Relaxed structures: Hf2ZrNi4Sb4

In Hf2ZrNi4Sb4, one Ni atom in 16 was replaced by Co or Rh. All runs used one cell of 44 atoms, in which the atoms and the lattice relaxed.

Co substituting for Ni in Hf2ZrNi4Sb4 (I-42m), 1 in 16, spin-polarized, relaxed in r2SCAN:
44
Lattice="6.0488 -6.0488 0.0173 -6.0588 -6.0588 0 -0.0122 6.071 -11.9553" pbc="T T T"
Sb -0.017 -3.011 -11.94
Zr -0.018 0.018 -11.938
Sb 3.011 0.017 -11.94
Ni -1.474 -4.585 -10.391
Ni -4.623 -1.436 -10.399
Ni 1.434 -1.434 -10.389
Ni -1.473 1.473 -10.397
Sb -3.049 -3.009 -9.119
Sb 3.004 -3.004 -9.099
Hf -0.022 -3.009 -8.957
Hf -3.05 0.02 -8.964
Hf 3.009 0.022 -8.957
Hf -0.02 3.05 -8.964
Sb -0.026 -6.033 -8.791
Sb -0.022 0.022 -8.805
Ni 1.545 -4.458 -7.503
Ni -1.595 -1.552 -7.529
Ni 4.458 -1.545 -7.503
Ni 1.552 1.595 -7.529
Sb -0.017 -9.064 -5.958
Sb 3.005 -6.041 -5.958
Zr -3.032 -3.027 -5.98
Sb -0.01 -2.961 -5.971
Zr 3.021 -3.021 -5.958
Sb 2.961 0.01 -5.971
Co -1.51 -4.548 -4.515
Ni 1.563 -7.622 -4.404
Ni 4.475 -4.475 -4.409
Ni 1.571 -1.571 -4.411
Sb 0 -6.059 -3.099
Sb 0.002 -0.002 -3.137
Hf -0.005 -9.087 -2.971
Hf -3.018 -6.057 -2.988
Hf 3.028 -6.054 -2.971
Hf -0.001 -3.041 -2.988
Sb -3.018 -3.041 -2.848
Sb 3.025 -3.025 -2.817
Ni -4.6 -4.604 -1.553
Ni -1.455 -1.458 -1.553
Ni -1.46 -7.513 -1.533
Ni 1.455 -4.599 -1.533
Sb -3.033 -6.053 0.005
Sb -0.006 -3.026 0.005
Zr 0 0 -0.001

Co substituting for Ni in Hf2ZrNi4Sb4 (I-42m), 1 in 16, spin-polarized, relaxed in PBEsol:
44
Lattice="6.0069 -6.0069 0.0006 -6.0088 -6.0088 0 0.0003 6.0086 -11.8907" pbc="T T T"
Sb -0.001 -3.003 -11.888
Sb 3.003 0.001 -11.888
Ni -4.568 -1.44 -10.353
Ni -1.442 1.442 -10.353
Ni -1.442 -4.567 -10.35
Ni 1.439 -1.439 -10.349
Sb -3.006 -3.003 -9.073
Sb 3.002 -3.002 -9.077
Hf -0.002 -3.002 -8.914
Hf -3.004 0.001 -8.92
Hf 3.002 0.002 -8.914
Hf -0.001 3.004 -8.92
Sb -0.001 -6.008 -8.757
Sb -0.001 0.001 -8.756
Ni 1.561 -4.447 -7.483
Ni -1.561 -1.561 -7.485
Ni 4.447 -1.561 -7.483
Ni 1.561 1.561 -7.485
Sb -2.996 -6 -5.938
Zr -2.997 -3.011 -5.928
Sb -0.009 -3.013 -5.938
Zr 3.001 -3.001 -5.943
Sb -3.002 -0.001 -5.946
Sb 0.001 3.002 -5.946
Ni 1.554 -7.562 -4.406
Co -1.564 -4.445 -4.413
Ni 4.444 -4.444 -4.408
Ni 1.565 -1.565 -4.418
Sb -0.012 -5.997 -3.138
Sb 0.003 -0.003 -3.134
Hf 0 -9.011 -2.972
Hf -2.997 -6.003 -2.981
Hf 3.002 -6.009 -2.972
Hf -0.006 -3.012 -2.981
Sb -2.998 -3.011 -2.819
Sb 3.002 -3.002 -2.813
Ni -1.438 -7.452 -1.534
Ni -4.571 -4.564 -1.536
Ni 1.443 -4.571 -1.534
Ni -1.445 -1.438 -1.536
Sb -3.006 -6.006 -0.003
Zr -0.001 -6.008 -0.003
Zr 6.006 -6.006 0
Sb -0.002 -3.003 -0.003

Rh substituting for Ni in Hf2ZrNi4Sb4 (I-42m), 1 in 16, relaxed in r2SCAN:
44
Lattice="6.0571 -6.0571 0.0201 -6.0739 -6.0739 0 -0.0114 6.0854 -12.0025" pbc="T T T"
Sb -0.023 -3.02 -11.982
Zr -6.081 0.007 -11.995
Sb -3.05 0.013 -11.992
Zr -0.013 0.013 -11.984
Sb 3.02 0.023 -11.982
Sb -0.013 3.05 -11.992
Ni -1.478 -4.596 -10.428
Ni -4.633 -1.441 -10.439
Ni 1.437 -1.437 -10.433
Ni -1.475 1.475 -10.448
Sb -3.057 -3.017 -9.16
Sb 3.011 -3.011 -9.145
Hf -0.019 -3.012 -9
Hf -3.056 0.02 -9.009
Hf 3.012 0.019 -9
Hf -0.02 3.056 -9.009
Sb -0.024 0.024 -8.854
Sb -0.031 -6.043 -8.825
Ni 1.558 -4.464 -7.551
Ni 4.464 -1.558 -7.551
Ni -1.599 -1.548 -7.576
Ni 1.548 1.599 -7.576
Sb -0.03 -9.078 -5.982
Sb 3.005 -6.044 -5.982
Zr -3.068 -3.006 -6.037
Sb 0.003 -2.953 -6.021
Zr 3.024 -3.024 -5.992
Sb 2.953 -0.003 -6.021
Rh -1.575 -4.499 -4.453
Ni 1.559 -7.633 -4.421
Ni 4.48 -4.48 -4.429
Ni 1.578 -1.578 -4.436
Sb 0.016 -6.09 -3.075
Sb 0 0 -3.144
Hf -0.009 -9.111 -2.98
Hf -3.053 -6.102 -2.971
Hf 3.037 -6.065 -2.98
Hf 0.028 -3.021 -2.971
Sb -3.057 -3.017 -2.813
Sb 3.038 -3.038 -2.831
Ni -1.461 -7.542 -1.526
Ni -4.618 -4.617 -1.546
Ni 1.468 -4.613 -1.526
Ni -1.457 -1.456 -1.546

Rh substituting for Ni in Hf2ZrNi4Sb4 (I-42m), 1 in 16, relaxed in PBEsol:
44
Lattice="6.0189 -6.0189 0.0179 -6.0273 -6.0273 0 -0.0135 6.0408 -11.94" pbc="T T T"
Sb -0.023 -3.001 -11.921
Zr -6.037 0.01 -11.93
Sb -3.027 0.013 -11.929
Zr -0.011 0.011 -11.926
Sb 3.001 0.023 -11.921
Sb -0.013 3.027 -11.929
Ni -1.461 -4.567 -10.376
Ni -4.598 -1.429 -10.388
Ni 1.428 -1.428 -10.385
Ni -1.46 1.46 -10.398
Sb -3.031 -2.996 -9.115
Sb 2.995 -2.995 -9.109
Hf -0.014 -2.992 -8.951
Hf -3.03 0.019 -8.959
Hf 2.992 0.014 -8.951
Hf -0.019 3.03 -8.959
Sb -0.024 -6.004 -8.772
Sb -0.02 0.02 -8.802
Ni 1.555 -4.435 -7.514
Ni 4.435 -1.555 -7.514
Ni -1.584 -1.537 -7.531
Ni 1.537 1.584 -7.531
Sb -0.022 -9.016 -5.952
Sb 2.989 -6.005 -5.952
Zr -3.046 -2.981 -6.004
Zr 3.008 -3.008 -5.965
Sb 0.007 -2.944 -5.994
Sb 2.944 -0.007 -5.994
Ni 1.555 -7.583 -4.406
Rh -1.572 -4.455 -4.423
Ni 4.453 -4.453 -4.415
Ni 1.569 -1.569 -4.419
Sb 0.02 -6.047 -3.078
Sb -0.001 0.001 -3.137
Hf -0.003 -9.045 -2.967
Hf -3.029 -6.055 -2.955
Hf 3.017 -6.025 -2.967
Hf 0.028 -2.998 -2.955
Sb -3.036 -2.991 -2.789
Sb 3.019 -3.019 -2.817
Ni -1.446 -7.486 -1.516
Ni -4.588 -4.585 -1.531
Ni 1.459 -4.581 -1.516
Ni -1.443 -1.439 -1.531
